Relaxed structures from a DFT study of Sb on Sr's site in SrBi2Ta2O9 (Cmc21)

They can include metastable forms and reference structures, such as a clean host or a free molecule. Learned potentials proposed many of the starting structures, and made any amorphous part.

A periodic cell (Bi16O72SbSr7Ta16, charge +3), relaxed in r2SCAN:
112
Lattice="0 0 -11.1166 0 11.1055 -5.5583 12.5713 -2.7764 0" pbc="T T T"
O 10.43 8.662 -15.708
O 1.642 8.376 -15.467
O 6.311 8.381 -15.139
O 3.94 7.326 -14.161
O 12.552 3.951 -14.073
O 8.639 4.566 -14.137
Ta 2.109 6.989 -14.053
Ta 10.476 4.194 -14.031
Sr 0.024 9.652 -13.918
Bi 5.051 3.972 -13.579
Bi 7.526 6.748 -13.563
Bi 5.061 9.545 -13.611
O 10.43 2.574 -12.836
O 10.43 8.15 -12.829
O 2.115 5.544 -12.652
O 1.731 8.307 -12.655
O 10.831 5.43 -12.563
O 6.324 2.717 -12.32
O 6.248 5.471 -12.335
O 6.312 8.263 -12.348
O 8.732 0.891 -11.416
O 12.52 1.701 -11.339
Ta 2.054 4.168 -11.292
O 8.6 6.573 -11.333
O 12.542 7.143 -11.276
O 3.972 9.372 -11.349
Ta 10.52 1.463 -11.238
O 3.86 3.726 -11.206
Ta 10.444 6.887 -11.198
Sr 0.038 6.983 -11.196
Ta 2.139 9.698 -11.214
Bi 7.489 -1.243 -10.851
Bi 5.038 1.58 -10.798
Bi 7.505 4.334 -10.802
Bi 5.038 7.122 -10.801
Sb 12.174 -1.385 -10.689
O 1.3 2.486 -10.169
O 10.409 8.472 -10.022
O 10.397 2.836 -9.945
O 1.741 8.324 -9.878
O 2.343 -0.041 -9.843
O 10.995 0.032 -9.765
O 2.014 5.447 -9.802
O 10.808 5.621 -9.788
O 6.266 0.091 -9.579
O 6.303 2.868 -9.555
O 6.261 5.651 -9.58
O 6.317 8.404 -9.578
O 12.511 -1.781 -8.733
O 3.885 1.901 -8.624
Ta 2.118 1.366 -8.478
O 12.533 3.986 -8.519
O 8.624 4.556 -8.459
O 3.929 7.29 -8.532
O 8.524 -1.047 -8.438
Sr 12.56 1.482 -8.39
Ta 10.454 4.186 -8.381
Ta 2.093 6.962 -8.417
Sr 0.038 9.72 -8.447
Ta 10.309 -1.385 -8.314
Bi 7.499 6.78 -8.067
Bi 5.065 9.567 -8.053
Bi 7.49 1.278 -8.006
Bi 5.019 4.03 -8.001
O 10.39 8.063 -7.325
O 10.479 2.655 -7.191
O 1.631 2.78 -7.209
O 2.034 0.008 -7.137
O 2.042 5.56 -7.075
O 1.634 8.35 -7.052
O 10.869 -0.136 -7
O 10.91 5.503 -6.954
O 6.261 -0.082 -6.803
O 6.276 2.701 -6.79
O 6.277 5.494 -6.779
O 6.319 8.269 -6.811
O 8.628 0.992 -5.774
O 3.928 3.764 -5.829
O 4.025 9.324 -5.761
O 12.541 1.574 -5.722
Ta 2.092 4.121 -5.684
Ta 10.35 6.94 -5.698
Ta 2.244 9.749 -5.683
O 0.036 10.636 -5.69
Sr 0.044 1.351 -5.616
Ta 10.463 1.373 -5.611
O 8.562 6.652 -5.638
Sr 0.028 6.87 -5.646
Bi 7.499 -1.197 -5.313
Bi 4.999 1.547 -5.178
Bi 7.498 4.294 -5.221
Bi 5.066 7.07 -5.249
O 2.133 0.023 -4.376
O 1.723 2.75 -4.37
O 10.45 2.917 -4.45
O 2.071 5.536 -4.319
O 10.911 5.725 -4.262
O 10.851 0.116 -4.148
O 6.291 0.059 -4.005
O 6.281 2.871 -4.02
O 6.235 5.594 -3.991
O 0.028 1.098 -3.055
O 3.965 1.773 -3.039
Ta 10.539 -1.466 -2.888
Ta 2.11 1.396 -2.871
Sr 0.068 4.187 -2.913
O 8.754 -0.903 -2.75
Bi 7.612 1.165 -2.432
O 2.271 -0.08 -1.624
O 1.718 2.804 -1.622
O 6.273 -0.08 -1.247
O 11.224 -0.468 -1.121

A periodic cell (Bi16O72SbSr7Ta16, charge +1), relaxed in r2SCAN:
112
Lattice="0 0 -11.1166 0 11.1055 -5.5583 12.5713 -2.7764 0" pbc="T T T"
O 10.528 8.548 -15.666
O 1.716 8.401 -15.401
O 6.304 8.411 -15.115
O 12.564 3.939 -14.096
O 8.614 4.53 -14.103
O 3.955 7.306 -14.113
Ta 10.463 4.173 -13.991
Ta 2.111 6.947 -13.996
Sr 0.012 9.646 -13.936
Bi 5.003 3.979 -13.506
Bi 7.523 6.754 -13.525
Bi 5.043 9.545 -13.533
O 10.478 8.197 -12.823
O 10.458 2.676 -12.748
O 2.106 5.473 -12.733
O 1.735 2.737 -12.626
O 10.86 5.471 -12.598
O 1.712 8.259 -12.607
O 6.31 2.685 -12.328
O 6.255 5.456 -12.318
O 6.291 8.226 -12.333
O 8.632 1.004 -11.327
O 12.568 1.65 -11.283
O 3.944 3.792 -11.317
O 8.618 6.566 -11.335
O 12.564 7.168 -11.297
O 3.954 9.344 -11.328
Ta 10.486 1.355 -11.237
Ta 2.084 4.13 -11.219
Sr 0.012 6.937 -11.191
Ta 10.466 6.927 -11.212
Ta 2.107 9.713 -11.213
Sb 12.435 -1.701 -10.779
Bi 7.503 -1.225 -10.796
Bi 5.058 1.566 -10.777
Bi 7.537 4.344 -10.755
Bi 5.02 7.119 -10.773
O 2.146 0.146 -10.022
O 10.452 2.853 -9.952
O 10.442 8.442 -10.017
O 2.101 5.638 -9.944
O 10.881 0.035 -9.817
O 1.727 2.833 -9.799
O 10.855 5.619 -9.822
O 1.706 8.394 -9.826
O 6.269 0.089 -9.565
O 6.264 5.653 -9.554
O 6.301 8.409 -9.552
O 6.307 2.871 -9.544
O 0.003 1.052 -8.736
O 8.561 -1.07 -8.505
O 4.017 1.732 -8.485
O 12.56 3.95 -8.501
Ta 10.464 4.154 -8.458
O 8.627 4.561 -8.526
O 3.941 7.339 -8.519
Ta 10.372 -1.363 -8.403
Ta 2.199 1.407 -8.434
Sr 0.009 4.19 -8.43
Ta 2.1 6.952 -8.443
Sr 0.006 9.729 -8.414
Bi 7.502 1.243 -7.966
Bi 5.037 4.014 -7.956
Bi 7.501 6.785 -8.017
Bi 5.039 9.553 -8.015
O 10.425 8.175 -7.251
O 2.075 -0.101 -7.222
O 10.456 2.68 -7.188
O 2.099 5.468 -7.179
O 10.902 -0.101 -7.069
O 1.661 2.683 -7.073
O 10.885 5.506 -7.016
O 1.672 8.292 -7.023
O 6.264 -0.09 -6.774
O 6.302 2.7 -6.759
O 6.266 5.477 -6.772
O 6.298 8.26 -6.784
O 8.638 0.978 -5.782
O 12.563 1.618 -5.758
O 3.933 3.763 -5.795
Ta 2.088 4.143 -5.659
O 8.564 6.617 -5.684
Ta 10.386 6.884 -5.703
O 4.005 9.362 -5.726
Ta 2.183 9.699 -5.675
Sr 0.013 1.365 -5.6
Ta 10.479 1.381 -5.648
Sr 0.01 6.911 -5.629
O 0.003 10.129 -5.632
Bi 7.556 -1.196 -5.192
Bi 5.001 1.555 -5.162
Bi 7.507 4.313 -5.173
Bi 5.038 7.104 -5.187
O 2.123 0.097 -4.432
O 10.45 2.864 -4.412
O 2.105 5.62 -4.402
O 10.878 0.06 -4.276
O 1.698 2.825 -4.283
O 10.848 5.647 -4.27
O 6.269 0.08 -3.985
O 6.29 2.859 -3.984
O 6.243 5.626 -3.983
O 8.632 -1.005 -3
O 0.001 1.131 -3.019
O 3.94 1.76 -3.002
Ta 10.487 -1.384 -2.871
Ta 2.077 1.396 -2.85
Sr 0.01 4.158 -2.834
Bi 7.562 1.21 -2.413
O 2.156 -0.145 -1.675
O 10.848 -0.069 -1.496
O 6.266 -0.078 -1.223

A periodic cell (Bi16O72SbSr7Ta16, charge +2, atomic moments summing to 0.8 μB), relaxed in r2SCAN:
112
Lattice="0 0 -11.1166 0 11.1055 -5.5583 12.5713 -2.7764 0" pbc="T T T"
O 10.469 8.628 -15.728
O 1.664 8.367 -15.443
O 6.304 8.405 -15.129
O 12.551 3.93 -14.081
O 8.63 4.561 -14.121
O 3.943 7.319 -14.137
Ta 10.473 4.192 -14.026
Ta 2.109 6.963 -14.024
Sr 0.028 9.659 -13.944
Bi 5.036 3.987 -13.554
Bi 5.055 9.55 -13.577
Bi 7.532 6.752 -13.542
O 10.449 8.159 -12.853
O 10.423 2.589 -12.834
O 1.703 2.759 -12.664
O 2.111 5.513 -12.681
O 10.847 5.434 -12.582
O 1.718 8.292 -12.639
O 6.313 2.705 -12.327
O 6.254 5.466 -12.326
O 6.303 8.25 -12.339
O 8.677 0.943 -11.373
O 8.61 6.568 -11.353
Ta 10.498 1.428 -11.264
O 12.534 1.686 -11.331
O 3.905 3.763 -11.252
O 12.542 7.151 -11.289
O 3.959 9.368 -11.342
Ta 2.076 4.151 -11.25
Ta 10.459 6.905 -11.21
Sr 0.033 6.964 -11.196
Ta 2.122 9.708 -11.219
Sb 12.253 -1.443 -10.762
Bi 7.499 -1.223 -10.819
Bi 5.049 1.579 -10.787
Bi 7.526 4.343 -10.776
Bi 5.035 7.127 -10.786
O 1.496 2.665 -9.968
O 10.417 2.838 -9.959
O 10.421 8.462 -10.041
O 2.293 0.013 -9.889
O 1.724 8.345 -9.864
O 10.997 0.015 -9.828
O 2.051 5.521 -9.848
O 10.823 5.618 -9.811
O 6.267 0.097 -9.569
O 6.304 2.88 -9.553
O 6.27 5.663 -9.569
O 6.304 8.415 -9.562
O 12.539 -1.76 -8.756
O 8.565 -1.034 -8.509
Ta 2.157 1.395 -8.464
O 3.948 1.845 -8.549
O 12.539 3.966 -8.521
O 8.626 4.56 -8.493
O 3.934 7.314 -8.522
Ta 10.357 -1.382 -8.368
Sr 0.011 4.23 -8.417
Ta 10.46 4.167 -8.423
Ta 2.095 6.967 -8.423
Sr 0.025 9.728 -8.434
Bi 7.503 1.267 -7.984
Bi 5.035 4.027 -7.978
Bi 7.509 6.789 -8.036
Bi 5.038 9.559 -8.02
O 10.404 8.1 -7.317
O 2.032 -0.023 -7.154
O 10.467 2.651 -7.21
O 1.641 2.745 -7.141
O 2.057 5.53 -7.107
O 10.893 -0.125 -7.047
O 10.902 5.492 -6.987
O 1.64 8.323 -7.048
O 6.272 -0.089 -6.792
O 6.289 2.701 -6.774
O 6.279 5.49 -6.775
O 6.306 8.262 -6.798
O 8.635 0.979 -5.795
O 3.93 3.768 -5.811
O 4 9.312 -5.763
O 12.545 1.593 -5.734
Ta 2.091 4.128 -5.671
O 8.574 6.629 -5.666
Ta 10.383 6.915 -5.714
Ta 2.198 9.73 -5.668
O 0.011 10.323 -5.652
Sr 0.034 1.359 -5.604
Ta 10.472 1.381 -5.638
Sr 0.026 6.883 -5.644
Bi 7.524 -1.192 -5.246
Bi 4.998 1.558 -5.173
Bi 7.505 4.315 -5.2
Bi 5.048 7.098 -5.22
O 10.437 2.905 -4.457
O 2.111 0.041 -4.38
O 1.708 2.782 -4.325
O 2.084 5.565 -4.345
O 10.888 5.686 -4.268
O 10.853 0.092 -4.211
O 6.274 0.082 -4.002
O 6.28 2.872 -4.002
O 6.237 5.609 -3.982
O 0.008 1.116 -3.034
O 3.942 1.771 -3.022
Ta 10.495 -1.423 -2.888
O 8.672 -0.952 -2.896
Ta 2.088 1.392 -2.853
Sr 0.037 4.159 -2.871
Bi 7.568 1.193 -2.426
O 2.209 -0.105 -1.629
O 11.01 -0.287 -1.303
O 6.26 -0.076 -1.234

A periodic cell (Bi16O72SbSr7Ta16, charge +2, atomic moments summing to 0.8 μB), relaxed in r2SCAN:
112
Lattice="0 0 -11.1166 0 11.1055 -5.5583 12.5713 -2.7764 0" pbc="T T T"
O 10.33 8.491 -15.585
O 1.674 8.43 -15.421
O 6.327 8.407 -15.115
O 8.635 4.55 -14.139
O 0.007 6.714 -14.085
O 3.945 7.342 -14.141
Ta 10.478 4.206 -14.042
Ta 2.107 6.983 -14.04
Sr 0.006 9.657 -13.942
Bi 5.061 9.554 -13.555
Bi 5.016 3.976 -13.544
Bi 7.527 6.759 -13.546
O 10.443 2.65 -12.788
O 2.144 5.434 -12.779
O 10.49 8.224 -12.791
O 1.589 2.627 -12.551
O 10.85 5.47 -12.608
O 1.729 8.25 -12.609
O 6.321 2.705 -12.329
O 6.258 5.469 -12.32
O 6.31 8.244 -12.339
O 8.691 0.956 -11.336
Ta 10.509 1.423 -11.277
O 3.889 3.723 -11.318
Ta 2.072 4.197 -11.277
O 0.004 4.487 -11.332
O 8.616 6.581 -11.345
O 3.967 9.36 -11.346
O 0.004 9.93 -11.293
Ta 10.457 6.924 -11.205
Sr 0.005 6.985 -11.187
Ta 2.125 9.702 -11.207
Sb 12.56 -1.348 -10.753
Bi 7.52 -1.217 -10.806
Bi 5.061 1.57 -10.801
Bi 7.528 4.341 -10.771
Bi 5.05 7.13 -10.782
O 2.246 0.153 -10.02
O 10.433 8.436 -10.007
O 11.09 -0.059 -9.913
O 1.479 2.711 -9.922
O 10.464 2.791 -9.915
O 2.113 5.563 -9.909
O 10.84 5.602 -9.831
O 1.741 8.376 -9.835
O 6.278 0.099 -9.567
O 6.299 2.887 -9.558
O 6.277 5.662 -9.562
O 6.318 8.426 -9.56
O 0.001 1.001 -8.778
O 8.596 -0.958 -8.517
O 3.977 1.821 -8.529
O 8.639 4.555 -8.495
O 0.006 6.743 -8.532
O 3.945 7.333 -8.503
Ta 10.378 -1.394 -8.417
Ta 2.194 1.382 -8.423
Sr 0.005 4.246 -8.403
Ta 10.476 4.193 -8.409
Ta 2.107 6.971 -8.411
Sr 0.006 9.728 -8.417
Bi 7.509 1.263 -7.991
Bi 5.034 4.037 -7.976
Bi 7.528 6.786 -8.016
Bi 5.063 9.559 -8.024
O 10.363 8.145 -7.279
O 2.086 -0.1 -7.231
O 10.496 2.696 -7.173
O 2.089 5.477 -7.169
O 10.923 -0.077 -7.105
O 1.652 2.702 -7.113
O 10.93 5.521 -7.011
O 1.653 8.298 -7.014
O 6.275 -0.071 -6.774
O 6.282 2.705 -6.766
O 6.271 5.486 -6.776
O 6.322 8.271 -6.787
O 8.645 0.992 -5.793
O 3.931 3.757 -5.808
Ta 10.486 1.367 -5.659
Ta 2.091 4.144 -5.659
O 0.007 4.382 -5.742
O 8.574 6.569 -5.726
Ta 10.373 6.97 -5.686
O 4.009 9.361 -5.733
Ta 2.209 9.747 -5.686
Sr 0.006 1.362 -5.611
Sr 0.007 6.898 -5.638
O 12.57 7.601 -5.65
Bi 7.562 -1.182 -5.212
Bi 5.011 1.564 -5.193
Bi 7.518 4.316 -5.206
Bi 5.066 7.101 -5.21
O 2.143 0.103 -4.446
O 10.474 2.862 -4.421
O 2.113 5.633 -4.414
O 10.878 0.061 -4.268
O 1.708 2.831 -4.272
O 10.906 5.657 -4.299
O 6.284 0.095 -3.99
O 6.288 2.861 -3.994
O 6.253 5.62 -3.995
O 0.002 1.093 -3.063
O 8.672 -0.94 -2.963
O 3.916 1.813 -2.958
Ta 10.509 -1.395 -2.864
Ta 2.072 1.383 -2.862
Sr 0.007 4.169 -2.873
Bi 7.579 1.211 -2.437
O 2.203 -0.18 -1.717
O 11.002 -0.166 -1.417
O 6.283 -0.065 -1.231

A periodic cell (Bi16O72SbSr7Ta16, charge +1), relaxed in r2SCAN:
112
Lattice="0 0 -11.1166 0 11.1055 -5.5583 12.5713 -2.7764 0" pbc="T T T"
O 10.39 8.43 -15.547
O 1.722 8.415 -15.4
O 6.317 8.417 -15.118
O 8.615 4.526 -14.117
O 0.012 6.706 -14.096
O 3.959 7.319 -14.126
Ta 10.46 4.183 -14.02
Sr 12.56 6.874 -13.969
Ta 2.111 6.97 -14.021
Bi 5.034 3.982 -13.546
Bi 7.533 6.761 -13.537
Bi 5.049 9.553 -13.535
O 2.147 5.444 -12.774
O 10.5 8.25 -12.776
O 10.458 2.698 -12.733
O 1.718 2.701 -12.625
O 10.859 5.489 -12.628
O 1.719 8.244 -12.61
O 6.321 2.688 -12.347
O 6.263 5.459 -12.335
O 6.304 8.231 -12.344
O 8.621 6.581 -11.352
O 8.652 0.992 -11.303
Ta 10.494 1.373 -11.254
O 3.933 3.759 -11.301
Ta 2.094 4.171 -11.273
O 0.016 4.437 -11.33
O 3.958 9.345 -11.346
O 0.012 9.942 -11.318
Sr 12.562 4.17 -11.206
Ta 10.465 6.933 -11.225
Ta 2.108 9.699 -11.219
Bi 7.524 -1.209 -10.795
Sb 0.132 1.303 -10.752
Bi 5.066 1.571 -10.805
Bi 7.544 4.349 -10.761
Bi 5.043 7.127 -10.767
O 2.08 0.205 -10.097
O 2.118 5.61 -9.953
O 10.457 8.411 -9.992
O 10.987 -0.031 -9.893
O 1.587 2.761 -9.885
O 10.489 2.809 -9.924
O 10.861 5.597 -9.855
O 1.724 8.389 -9.838
O 6.274 0.097 -9.574
O 6.308 2.879 -9.567
O 6.281 5.658 -9.56
O 6.307 8.432 -9.562
O 0.01 1.037 -8.726
O 8.586 -0.995 -8.529
O 3.997 1.758 -8.543
O 8.631 4.554 -8.54
O 0.014 6.728 -8.527
O 3.947 7.34 -8.53
Ta 10.388 -1.372 -8.446
Ta 2.196 1.397 -8.411
Sr 12.566 1.442 -8.438
Ta 10.475 4.181 -8.444
Ta 2.105 6.948 -8.449
Sr 12.561 6.958 -8.419
Bi 7.517 1.249 -7.985
Bi 5.051 4.034 -7.977
Bi 7.546 6.786 -7.986
Bi 5.045 9.552 -8.01
O 2.118 -0.132 -7.273
O 10.476 2.705 -7.176
O 2.116 5.452 -7.208
O 10.41 8.195 -7.24
O 10.915 -0.068 -7.111
O 1.669 2.685 -7.101
O 10.903 5.508 -7.054
O 1.678 8.271 -7.035
O 6.273 -0.08 -6.784
O 6.3 2.706 -6.778
O 6.273 5.48 -6.782
O 6.308 8.263 -6.782
O 8.64 0.991 -5.798
O 3.936 3.761 -5.81
O 0.014 4.4 -5.767
O 8.601 6.558 -5.769
Ta 10.483 1.37 -5.674
Ta 2.095 4.16 -5.665
Ta 10.436 6.945 -5.685
O 12.566 7.309 -5.666
O 3.97 9.376 -5.738
Ta 2.135 9.702 -5.712
Sr 12.563 -1.411 -5.621
Sr 12.56 4.146 -5.64
Bi 7.568 -1.195 -5.194
Bi 5.017 1.566 -5.184
Bi 7.536 4.336 -5.203
Bi 5.039 7.122 -5.192
O 2.133 0.113 -4.479
O 10.47 2.827 -4.394
O 2.128 5.64 -4.428
O 10.882 0.035 -4.316
O 1.702 2.833 -4.299
O 10.858 5.601 -4.301
O 6.285 0.099 -3.998
O 6.302 2.865 -3.997
O 6.253 5.63 -4
O 8.644 -0.995 -3.022
O 0.005 1.131 -3.046
O 3.94 1.764 -3.013
Ta 10.501 -1.376 -2.87
Ta 2.082 1.395 -2.888
Sr 12.57 1.388 -2.872
Bi 7.567 1.212 -2.444
O 2.144 -0.163 -1.724
O 10.863 -0.035 -1.537
O 6.286 -0.075 -1.236

A periodic cell (Bi16O72SbSr7Ta16, charge +1), relaxed in r2SCAN:
112
Lattice="0 0 -11.1166 0 11.1055 -5.5583 12.5713 -2.7764 0" pbc="T T T"
O 10.427 8.475 -15.581
O 1.713 8.389 -15.401
O 6.306 8.42 -15.114
O 8.614 4.541 -14.112
O 0 6.703 -14.079
O 3.958 7.317 -14.115
Ta 10.463 4.198 -14.021
Ta 2.113 6.974 -14.02
Sr 0.003 9.66 -13.965
Bi 5.032 3.981 -13.544
Bi 7.527 6.757 -13.534
Bi 5.045 9.55 -13.534
O 10.435 2.68 -12.754
O 10.48 8.226 -12.79
O 2.138 5.459 -12.749
O 1.699 2.721 -12.63
O 10.857 5.479 -12.612
O 1.716 8.258 -12.613
O 6.312 2.688 -12.337
O 6.261 5.459 -12.324
O 6.302 8.235 -12.336
O 8.649 0.98 -11.298
Ta 10.48 1.404 -11.269
O 3.923 3.753 -11.289
Ta 2.092 4.177 -11.265
O 0 4.439 -11.328
O 8.619 6.573 -11.343
O 3.956 9.35 -11.339
O 0.001 9.942 -11.305
Ta 10.465 6.926 -11.208
Sr 0.002 6.953 -11.198
Ta 2.111 9.703 -11.209
Bi 7.515 -1.21 -10.792
Bi 5.059 1.572 -10.791
Bi 7.541 4.349 -10.755
Bi 5.039 7.127 -10.761
Sb 12.557 -1.35 -10.735
O 2.165 0.132 -10.01
O 10.443 8.427 -10.005
O 11.015 -0.028 -9.896
O 1.556 2.743 -9.899
O 10.467 2.816 -9.933
O 2.104 5.59 -9.93
O 10.855 5.602 -9.839
O 1.719 8.379 -9.839
O 6.268 0.097 -9.564
O 6.303 2.883 -9.557
O 6.282 5.661 -9.553
O 6.303 8.428 -9.552
O 0.003 1.043 -8.72
O 8.588 -0.998 -8.532
O 3.985 1.792 -8.531
O 8.628 4.555 -8.529
O 0 6.725 -8.53
O 3.947 7.33 -8.524
Ta 10.385 -1.385 -8.418
Ta 2.188 1.393 -8.421
Sr 0.001 4.227 -8.42
Ta 10.47 4.18 -8.432
Ta 2.102 6.958 -8.432
Sr 0.002 9.735 -8.408
Bi 7.512 1.253 -7.977
Bi 5.047 4.033 -7.971
Bi 7.548 6.786 -7.98
Bi 5.026 9.544 -7.989
O 10.42 8.182 -7.255
O 2.094 -0.097 -7.226
O 10.472 2.688 -7.186
O 2.101 5.466 -7.184
O 10.911 -0.076 -7.101
O 1.66 2.703 -7.103
O 10.898 5.496 -7.04
O 1.674 8.273 -7.041
O 6.27 -0.082 -6.778
O 6.295 2.704 -6.771
O 6.277 5.483 -6.774
O 6.306 8.258 -6.776
O 8.638 0.99 -5.794
O 3.934 3.766 -5.8
O 0.001 4.401 -5.755
O 3.955 9.336 -5.763
Ta 10.479 1.376 -5.663
Ta 2.092 4.152 -5.662
O 8.618 6.563 -5.748
Ta 10.457 6.95 -5.689
Ta 2.118 9.727 -5.686
O 0.003 10.048 -5.667
Sr 0.003 1.365 -5.613
Sr 0.002 6.928 -5.633
Bi 7.556 -1.197 -5.186
Bi 5.013 1.569 -5.178
Bi 7.538 4.35 -5.194
Bi 5.029 7.127 -5.194
O 2.129 0.095 -4.443
O 10.458 2.848 -4.406
O 2.114 5.621 -4.402
O 10.876 0.048 -4.299
O 1.699 2.821 -4.3
O 10.861 5.617 -4.282
O 6.279 0.102 -3.993
O 6.298 2.869 -3.991
O 6.251 5.633 -3.991
O 8.642 -0.99 -3.003
O 0.001 1.129 -3.044
O 3.933 1.776 -3.001
Ta 10.499 -1.376 -2.871
Ta 2.075 1.4 -2.869
Sr 0.002 4.167 -2.871
Bi 7.554 1.206 -2.437
O 2.149 -0.145 -1.691
O 10.877 -0.061 -1.507
O 6.271 -0.078 -1.226
